Relaxed structures: MnFeTe2

Biaxial strain was applied to MnFeTe2 in the (0001) plane. Positive strain is tensile. The atoms and the rest of the lattice relaxed, so that the only stress is the imposed one.

MnFeTe2 (P-3m1), -1% biaxial strain in the (0001) plane, spin-polarized, relaxed in PBEsol (VASP):
{"group": "P-3m1", "cell": {"a": 4.029, "c": 5.256}, "sites": [["Fe", "1a", 0, 0, 0], ["Mn", "1b", 0, 0, 0.5], ["Te", "2d", "1/3", "2/3", 0.2258]]}

MnFeTe2 (P-3m1), -0.5% biaxial strain in the (0001) plane, spin-polarized, relaxed in PBEsol (VASP):
{"group": "P-3m1", "cell": {"a": 4.05, "c": 5.234}, "sites": [["Fe", "1a", 0, 0, 0], ["Mn", "1b", 0, 0, 0.5], ["Te", "2d", "1/3", "2/3", 0.2258]]}

MnFeTe2 (P-3m1), +0.5% biaxial strain in the (0001) plane, spin-polarized, relaxed in PBEsol (VASP):
{"group": "P-3m1", "cell": {"a": 4.09, "c": 5.192}, "sites": [["Fe", "1a", 0, 0, 0], ["Mn", "1b", 0, 0, 0.5], ["Te", "2d", "1/3", "2/3", 0.2258]]}

MnFeTe2 (P-3m1), +1% biaxial strain in the (0001) plane, spin-polarized, relaxed in PBEsol (VASP):
{"group": "P-3m1", "cell": {"a": 4.111, "c": 5.173}, "sites": [["Fe", "1a", 0, 0, 0], ["Mn", "1b", 0, 0, 0.5], ["Te", "2d", "1/3", "2/3", 0.2259]]}

MnFeTe2 (P-3m1), +1% biaxial strain in the (0001) plane, other dimensions held, spin-polarized, relaxed in PBEsol (VASP):
{"group": "P-3m1", "cell": {"a": 4.111, "c": 5.212}, "sites": [["Fe", "1a", 0, 0, 0], ["Mn", "1b", 0, 0, 0.5], ["Te", "2d", "1/3", "2/3", 0.2249]]}
